Relaxed structures: SnSi6C

In SnSi6C, a fraction x of the Si atoms was replaced by Ge. Every composition used one cell of 8 atoms with 6 of these sites, and the atoms and the lattice relaxed.

SnSi6C (Cm), relaxed in BEEF-vdW (VASP):
{"group": "Cm", "cell": {"a": 12.347, "b": 3.727, "c": 6.64, "beta": 99.53}, "sites": [["C", "2a", 0.0634, 0, 0.6863], ["Si", "2a", 0.1145, 0.5, 0.813], ["Si", "2a", 0.1287, 0, 0.4445], ["Si", "2a", 0.3069, 0.5, 0.9124], ["Si", "2a", 0.3204, 0, 0.4592], ["Si", "2a", 0.3494, 0, 0.1198], ["Si", "2a", 0.4051, 0.5, 0.6334], ["Sn", "2a", 0.0616, 0.5, 0.1814]]}

SnSi6C (Cm), relaxed in r2SCAN+SOC (our DFT code):
{"group": "Cm", "cell": {"a": 12.297, "b": 3.711, "c": 6.593, "beta": 99.66}, "sites": [["C", "2a", 0.0636, 0, 0.6863], ["Si", "2a", 0.1144, 0.5, 0.8152], ["Si", "2a", 0.128, 0, 0.4425], ["Si", "2a", 0.3071, 0.5, 0.912], ["Si", "2a", 0.3199, 0, 0.4588], ["Si", "2a", 0.3503, 0, 0.1198], ["Si", "2a", 0.4053, 0.5, 0.6331], ["Sn", "2a", 0.0615, 0.5, 0.1822]]}

SnSi6C (Cm), relaxed in HISS (our DFT code):
{"group": "Cm", "cell": {"a": 12.253, "b": 3.705, "c": 6.535, "beta": 99.79}, "sites": [["C", "2a", 0.063, 0, 0.6855], ["Si", "2a", 0.1157, 0.5, 0.8224], ["Si", "2a", 0.1265, 0, 0.4377], ["Si", "2a", 0.3082, 0.5, 0.9112], ["Si", "2a", 0.3188, 0, 0.4571], ["Si", "2a", 0.3511, 0, 0.1182], ["Si", "2a", 0.4048, 0.5, 0.6297], ["Sn", "2a", 0.0619, 0.5, 0.1883]]}

SnSi4Ge2C (Cm), relaxed in r2SCAN (our DFT code):
{"group": "Cm", "cell": {"a": 12.452, "b": 3.738, "c": 6.696, "beta": 99.81}, "sites": [["C", "2a", 0.062, 0, 0.6932], ["Ge", "2a", 0.1305, 0, 0.44], ["Ge", "2a", 0.3052, 0.5, 0.9106], ["Si", "2a", 0.1107, 0.5, 0.816], ["Si", "2a", 0.3244, 0, 0.4582], ["Si", "2a", 0.3516, 0, 0.1227], ["Si", "2a", 0.4061, 0.5, 0.6317], ["Sn", "2a", 0.0595, 0.5, 0.1777]]}

SnSi4Ge2C (Cm), relaxed in PBEsol (our DFT code):
{"group": "Cm", "cell": {"a": 12.399, "b": 3.695, "c": 6.725, "beta": 99.69}, "sites": [["C", "2a", 0.0624, 0, 0.6949], ["Ge", "2a", 0.131, 0, 0.4439], ["Ge", "2a", 0.3051, 0.5, 0.9084], ["Si", "2a", 0.1102, 0.5, 0.8133], ["Si", "2a", 0.325, 0, 0.4583], ["Si", "2a", 0.3499, 0, 0.123], ["Si", "2a", 0.4069, 0.5, 0.6329], ["Sn", "2a", 0.0593, 0.5, 0.1754]]}

SnSi4Ge2C (Cm), relaxed in BEEF-vdW (VASP):
{"group": "Cm", "cell": {"a": 12.563, "b": 3.765, "c": 6.778, "beta": 99.65}, "sites": [["C", "2a", 0.0614, 0, 0.6937], ["Ge", "2a", 0.1316, 0, 0.4417], ["Ge", "2a", 0.3046, 0.5, 0.9112], ["Si", "2a", 0.1097, 0.5, 0.813], ["Si", "2a", 0.3262, 0, 0.4594], ["Si", "2a", 0.3511, 0, 0.1243], ["Si", "2a", 0.4063, 0.5, 0.6317], ["Sn", "2a", 0.0591, 0.5, 0.1751]]}

SnSi4Ge2C (Cm), relaxed in r2SCAN+SOC (our DFT code):
{"group": "Cm", "cell": {"a": 12.448, "b": 3.739, "c": 6.695, "beta": 99.81}, "sites": [["C", "2a", 0.062, 0, 0.6932], ["Ge", "2a", 0.1304, 0, 0.4399], ["Ge", "2a", 0.3052, 0.5, 0.9106], ["Si", "2a", 0.1107, 0.5, 0.8162], ["Si", "2a", 0.3244, 0, 0.4581], ["Si", "2a", 0.3517, 0, 0.1225], ["Si", "2a", 0.4061, 0.5, 0.6316], ["Sn", "2a", 0.0595, 0.5, 0.1779]]}

SnSi4Ge2C (Cm), relaxed in HISS (our DFT code):
{"group": "Cm", "cell": {"a": 12.402, "b": 3.739, "c": 6.618, "beta": 99.99}, "sites": [["C", "2a", 0.0613, 0, 0.6915], ["Ge", "2a", 0.1285, 0, 0.4347], ["Ge", "2a", 0.3068, 0.5, 0.9099], ["Si", "2a", 0.1129, 0.5, 0.8247], ["Si", "2a", 0.3225, 0, 0.4558], ["Si", "2a", 0.3525, 0, 0.1204], ["Si", "2a", 0.4053, 0.5, 0.6276], ["Sn", "2a", 0.0602, 0.5, 0.1855]]}

SnSi3Ge3C (Cm), relaxed in r2SCAN (our DFT code):
{"group": "Cm", "cell": {"a": 12.558, "b": 3.762, "c": 6.73, "beta": 99.75}, "sites": [["C", "2a", 0.0665, 0, 0.6957], ["Ge", "2a", 0.129, 0, 0.4383], ["Ge", "2a", 0.3511, 0, 0.1183], ["Ge", "2a", 0.4028, 0.5, 0.635], ["Si", "2a", 0.1147, 0.5, 0.8177], ["Si", "2a", 0.3036, 0.5, 0.9121], ["Si", "2a", 0.3206, 0, 0.4556], ["Sn", "2a", 0.0617, 0.5, 0.1774]]}

SnSi3Ge3C (Cm), relaxed in PBEsol (our DFT code):
{"group": "Cm", "cell": {"a": 12.507, "b": 3.709, "c": 6.776, "beta": 99.61}, "sites": [["C", "2a", 0.0669, 0, 0.6975], ["Ge", "2a", 0.1297, 0, 0.443], ["Ge", "2a", 0.3493, 0, 0.119], ["Ge", "2a", 0.4037, 0.5, 0.6371], ["Si", "2a", 0.1143, 0.5, 0.8138], ["Si", "2a", 0.3031, 0.5, 0.9099], ["Si", "2a", 0.3212, 0, 0.4558], ["Sn", "2a", 0.0617, 0.5, 0.1739]]}

SnSi3Ge3C (Cm), relaxed in BEEF-vdW (VASP):
{"group": "Cm", "cell": {"a": 12.698, "b": 3.794, "c": 6.831, "beta": 99.55}, "sites": [["C", "2a", 0.067, 0, 0.6975], ["Ge", "2a", 0.1299, 0, 0.4407], ["Ge", "2a", 0.3503, 0, 0.1179], ["Ge", "2a", 0.4029, 0.5, 0.6359], ["Si", "2a", 0.1147, 0.5, 0.8152], ["Si", "2a", 0.3022, 0.5, 0.9119], ["Si", "2a", 0.3215, 0, 0.4561], ["Sn", "2a", 0.0616, 0.5, 0.1747]]}

SnSi3Ge3C (Cm), relaxed in r2SCAN+SOC (our DFT code):
{"group": "Cm", "cell": {"a": 12.556, "b": 3.761, "c": 6.73, "beta": 99.74}, "sites": [["C", "2a", 0.0665, 0, 0.6958], ["Ge", "2a", 0.1291, 0, 0.4384], ["Ge", "2a", 0.3512, 0, 0.1183], ["Ge", "2a", 0.4028, 0.5, 0.6351], ["Si", "2a", 0.1146, 0.5, 0.8175], ["Si", "2a", 0.3035, 0.5, 0.9121], ["Si", "2a", 0.3207, 0, 0.4556], ["Sn", "2a", 0.0617, 0.5, 0.1773]]}

SnSi3Ge3C (Cm), relaxed in HSE06 (our DFT code):
{"group": "Cm", "cell": {"a": 12.547, "b": 3.753, "c": 6.728, "beta": 99.73}, "sites": [["C", "2a", 0.0667, 0, 0.6963], ["Ge", "2a", 0.1291, 0, 0.4398], ["Ge", "2a", 0.3506, 0, 0.1181], ["Ge", "2a", 0.4036, 0.5, 0.6351], ["Si", "2a", 0.1144, 0.5, 0.8169], ["Si", "2a", 0.3034, 0.5, 0.911], ["Si", "2a", 0.3209, 0, 0.456], ["Sn", "2a", 0.0614, 0.5, 0.177]]}

SnSi3Ge3C (Cm), relaxed in HISS (our DFT code):
{"group": "Cm", "cell": {"a": 12.495, "b": 3.756, "c": 6.652, "beta": 99.93}, "sites": [["C", "2a", 0.0658, 0, 0.694], ["Ge", "2a", 0.1274, 0, 0.4334], ["Ge", "2a", 0.3515, 0, 0.1167], ["Ge", "2a", 0.4024, 0.5, 0.6311], ["Si", "2a", 0.1163, 0.5, 0.8251], ["Si", "2a", 0.3052, 0.5, 0.9113], ["Si", "2a", 0.3194, 0, 0.4543], ["Sn", "2a", 0.0619, 0.5, 0.1842]]}

SnSiGe5C (Cm), relaxed in PBEsol (our DFT code):
{"group": "Cm", "cell": {"a": 12.68, "b": 3.832, "c": 6.811, "beta": 99.56}, "sites": [["C", "2a", 0.0632, 0, 0.6856], ["Ge", "2a", 0.1124, 0.5, 0.8182], ["Ge", "2a", 0.1289, 0, 0.4385], ["Ge", "2a", 0.3076, 0.5, 0.913], ["Ge", "2a", 0.3532, 0, 0.1257], ["Ge", "2a", 0.4033, 0.5, 0.6272], ["Si", "2a", 0.3196, 0, 0.4579], ["Sn", "2a", 0.0618, 0.5, 0.1839]]}

SnSiGe5C (Cm), relaxed in BEEF-vdW (VASP):
{"group": "Cm", "cell": {"a": 12.904, "b": 3.913, "c": 6.945, "beta": 99.38}, "sites": [["C", "2a", 0.0624, 0, 0.6817], ["Ge", "2a", 0.1126, 0.5, 0.8189], ["Ge", "2a", 0.1291, 0, 0.4366], ["Ge", "2a", 0.3081, 0.5, 0.9161], ["Ge", "2a", 0.3539, 0, 0.1278], ["Ge", "2a", 0.4022, 0.5, 0.6263], ["Si", "2a", 0.3196, 0, 0.4582], ["Sn", "2a", 0.062, 0.5, 0.1846]]}

SnSiGe5C (Cm), relaxed in r2SCAN+SOC (our DFT code):
{"group": "Cm", "cell": {"a": 12.708, "b": 3.857, "c": 6.805, "beta": 99.71}, "sites": [["C", "2a", 0.0627, 0, 0.6834], ["Ge", "2a", 0.1133, 0.5, 0.8234], ["Ge", "2a", 0.1285, 0, 0.4353], ["Ge", "2a", 0.3084, 0.5, 0.9142], ["Ge", "2a", 0.354, 0, 0.1246], ["Ge", "2a", 0.4021, 0.5, 0.6256], ["Si", "2a", 0.3191, 0, 0.4561], ["Sn", "2a", 0.0619, 0.5, 0.1875]]}

SnSiGe5C (Cm), relaxed in HSE06 (our DFT code):
{"group": "Cm", "cell": {"a": 12.708, "b": 3.854, "c": 6.801, "beta": 99.71}, "sites": [["C", "2a", 0.0627, 0, 0.6836], ["Ge", "2a", 0.1132, 0.5, 0.8236], ["Ge", "2a", 0.1283, 0, 0.4356], ["Ge", "2a", 0.3086, 0.5, 0.9133], ["Ge", "2a", 0.3538, 0, 0.1244], ["Ge", "2a", 0.4025, 0.5, 0.6249], ["Si", "2a", 0.319, 0, 0.4562], ["Sn", "2a", 0.0618, 0.5, 0.1883]]}

SnSiGe5C (Cm), relaxed in HISS (our DFT code):
{"group": "Cm", "cell": {"a": 12.634, "b": 3.841, "c": 6.724, "beta": 99.89}, "sites": [["C", "2a", 0.0621, 0, 0.6841], ["Ge", "2a", 0.1147, 0.5, 0.8275], ["Ge", "2a", 0.1273, 0, 0.4325], ["Ge", "2a", 0.3094, 0.5, 0.9133], ["Ge", "2a", 0.354, 0, 0.1226], ["Ge", "2a", 0.4019, 0.5, 0.623], ["Si", "2a", 0.3183, 0, 0.4551], ["Sn", "2a", 0.0622, 0.5, 0.192]]}

SnGe6C (Cm), relaxed in r2SCAN (our DFT code):
{"group": "Cm", "cell": {"a": 12.788, "b": 3.884, "c": 6.848, "beta": 99.6}, "sites": [["C", "2a", 0.0631, 0, 0.6847], ["Ge", "2a", 0.1142, 0.5, 0.8227], ["Ge", "2a", 0.1253, 0, 0.434], ["Ge", "2a", 0.3084, 0.5, 0.9143], ["Ge", "2a", 0.3188, 0, 0.4567], ["Ge", "2a", 0.3548, 0, 0.1206], ["Ge", "2a", 0.4038, 0.5, 0.6312], ["Sn", "2a", 0.0616, 0.5, 0.1858]]}

SnGe6C (Cm), relaxed in PBEsol (our DFT code):
{"group": "Cm", "cell": {"a": 12.764, "b": 3.861, "c": 6.853, "beta": 99.5}, "sites": [["C", "2a", 0.0637, 0, 0.6867], ["Ge", "2a", 0.1133, 0.5, 0.8184], ["Ge", "2a", 0.1255, 0, 0.4367], ["Ge", "2a", 0.3077, 0.5, 0.9132], ["Ge", "2a", 0.319, 0, 0.4579], ["Ge", "2a", 0.3542, 0, 0.1214], ["Ge", "2a", 0.4049, 0.5, 0.6328], ["Sn", "2a", 0.0617, 0.5, 0.1829]]}

SnGe6C (Cm), relaxed in BEEF-vdW (VASP):
{"group": "Cm", "cell": {"a": 13.028, "b": 3.953, "c": 7.001, "beta": 99.34}, "sites": [["C", "2a", 0.063, 0, 0.6839], ["Ge", "2a", 0.1138, 0.5, 0.8201], ["Ge", "2a", 0.1251, 0, 0.436], ["Ge", "2a", 0.3083, 0.5, 0.9147], ["Ge", "2a", 0.3191, 0, 0.4577], ["Ge", "2a", 0.3547, 0, 0.1213], ["Ge", "2a", 0.4046, 0.5, 0.6318], ["Sn", "2a", 0.0614, 0.5, 0.1844]]}

SnGe6C (Cm), relaxed in r2SCAN+SOC (our DFT code):
{"group": "Cm", "cell": {"a": 12.785, "b": 3.884, "c": 6.847, "beta": 99.6}, "sites": [["C", "2a", 0.0631, 0, 0.6846], ["Ge", "2a", 0.1141, 0.5, 0.8228], ["Ge", "2a", 0.1253, 0, 0.4341], ["Ge", "2a", 0.3084, 0.5, 0.9144], ["Ge", "2a", 0.3189, 0, 0.4566], ["Ge", "2a", 0.3549, 0, 0.1206], ["Ge", "2a", 0.4037, 0.5, 0.6312], ["Sn", "2a", 0.0617, 0.5, 0.1859]]}

SnGe6C (Cm), relaxed in HSE06 (our DFT code):
{"group": "Cm", "cell": {"a": 12.793, "b": 3.884, "c": 6.841, "beta": 99.67}, "sites": [["C", "2a", 0.0631, 0, 0.6845], ["Ge", "2a", 0.1143, 0.5, 0.8242], ["Ge", "2a", 0.1249, 0, 0.4338], ["Ge", "2a", 0.3088, 0.5, 0.9133], ["Ge", "2a", 0.3187, 0, 0.4565], ["Ge", "2a", 0.3546, 0, 0.1201], ["Ge", "2a", 0.4042, 0.5, 0.63], ["Sn", "2a", 0.0614, 0.5, 0.1876]]}

SnGe6C (Cm), relaxed in HISS (our DFT code):
{"group": "Cm", "cell": {"a": 12.71, "b": 3.864, "c": 6.77, "beta": 99.74}, "sites": [["C", "2a", 0.0626, 0, 0.6841], ["Ge", "2a", 0.115, 0.5, 0.8258], ["Ge", "2a", 0.1247, 0, 0.4319], ["Ge", "2a", 0.3091, 0.5, 0.9139], ["Ge", "2a", 0.3186, 0, 0.4563], ["Ge", "2a", 0.3549, 0, 0.1196], ["Ge", "2a", 0.4036, 0.5, 0.6294], ["Sn", "2a", 0.0614, 0.5, 0.189]]}
